Relaxed structures: Ga7P4As2Sb

In Ga7P4As2Sb, every Ga atom was replaced by Al or In. Each began in the structure of Ga7P4As2Sb, and the atoms and the lattice relaxed within its symmetry.

Ga7P4As2Sb (Cm), relaxed in PBE+D3(BJ) (SIESTA):
{"group": "Cm", "cell": {"a": 13.209, "b": 3.99, "c": 11.963, "beta": 95.72}, "sites": [["As", "2a", 0.3189, 0.5, 0.0362], ["As", "2a", 0.3908, 0, 0.3216], ["Ga", "2a", 0.0024, 0, 0.0199], ["Ga", "2a", 0.0745, 0.5, 0.2934], ["Ga", "2a", 0.1407, 0, 0.5689], ["Ga", "2a", 0.2273, 0.5, 0.8454], ["Ga", "2a", 0.278, 0, 0.1437], ["Ga", "2a", 0.3534, 0.5, 0.4309], ["Ga", "2a", 0.424, 0, 0.6984], ["P", "2a", 0.1077, 0, 0.1915], ["P", "2a", 0.1782, 0.5, 0.4684], ["P", "2a", 0.2523, 0, 0.7396], ["P", "2a", 0.4639, 0.5, 0.6004], ["Sb", "2a", 0.0378, 0.5, 0.8916]]}

Al7P4As2Sb (Cm), relaxed in PBE+D3(BJ) (SIESTA):
{"group": "Cm", "cell": {"a": 13.185, "b": 3.981, "c": 11.936, "beta": 95.69}, "sites": [["Al", "2a", 0.0018, 0, 0.0205], ["Al", "2a", 0.0742, 0.5, 0.2936], ["Al", "2a", 0.1409, 0, 0.5688], ["Al", "2a", 0.2284, 0.5, 0.8454], ["Al", "2a", 0.2781, 0, 0.1442], ["Al", "2a", 0.3533, 0.5, 0.4308], ["Al", "2a", 0.4238, 0, 0.6973], ["As", "2a", 0.3183, 0.5, 0.0367], ["As", "2a", 0.3908, 0, 0.3217], ["P", "2a", 0.1077, 0, 0.1924], ["P", "2a", 0.1782, 0.5, 0.4686], ["P", "2a", 0.2524, 0, 0.7393], ["P", "2a", 0.4643, 0.5, 0.5998], ["Sb", "2a", 0.0381, 0.5, 0.8909]]}

In7P4As2Sb (Cm), relaxed in PBE+D3(BJ) (SIESTA):
{"group": "Cm", "cell": {"a": 14.229, "b": 4.291, "c": 12.884, "beta": 95.71}, "sites": [["As", "2a", 0.3191, 0.5, 0.0361], ["As", "2a", 0.3907, 0, 0.3212], ["In", "2a", 0.0023, 0, 0.0185], ["In", "2a", 0.0736, 0.5, 0.2934], ["In", "2a", 0.1407, 0, 0.5692], ["In", "2a", 0.2269, 0.5, 0.8464], ["In", "2a", 0.2785, 0, 0.1436], ["In", "2a", 0.3534, 0.5, 0.4303], ["In", "2a", 0.4248, 0, 0.6996], ["P", "2a", 0.1075, 0, 0.1913], ["P", "2a", 0.1782, 0.5, 0.4684], ["P", "2a", 0.2522, 0, 0.7403], ["P", "2a", 0.464, 0.5, 0.6006], ["Sb", "2a", 0.0382, 0.5, 0.891]]}

Al7P4As2Sb (P1), held on the lattice of Ga7P4As2Sb, relaxed in PBEsol (VASP):
14
Lattice="-6.5508 -1.9783 -0.0014 -6.5507 1.9779 -0.0019 1.1881 0.0016 -11.8083" pbc="T T T"
Al -11.918 0.001 -11.563
As -1.238 0.001 -11.375
Al -8.441 0.001 -10.11
P -10.73 0.001 -9.534
Al -4.741 0.001 -8.34
As -7.177 0.001 -8.016
Al -1.246 0.001 -6.728
P -3.584 0.001 -6.274
Al -10.743 0 -5.093
P 0.007 0.001 -4.729
Al -7.189 0 -3.581
P -9.486 0 -3.08
Al -3.37 0 -1.825
Sb -5.922 0 -1.289

Al7P4As2Sb (P1), held on the lattice of Ga7P4As2Sb, relaxed in PBE+D3(BJ) (SIESTA):
14
Lattice="-6.6044 -1.9966 -0.0008 -6.6032 1.9927 0.0005 1.2003 -0.0036 -11.9097" pbc="T T T"
Al -12.009 -0.007 -11.667
As -1.244 -0.004 -11.472
Al -8.506 -0.006 -10.192
P -10.816 -0.006 -9.619
Al -4.776 -0.004 -8.414
As -7.232 -0.004 -8.077
Al -1.254 -0.003 -6.779
P -3.613 -0.003 -6.33
Al -10.829 -0.005 -5.136
P 0.008 -0.002 -4.765
Al -7.247 -0.004 -3.605
P -9.562 -0.004 -3.105
Al -3.403 -0.002 -1.841
Sb -5.97 -0.002 -1.299
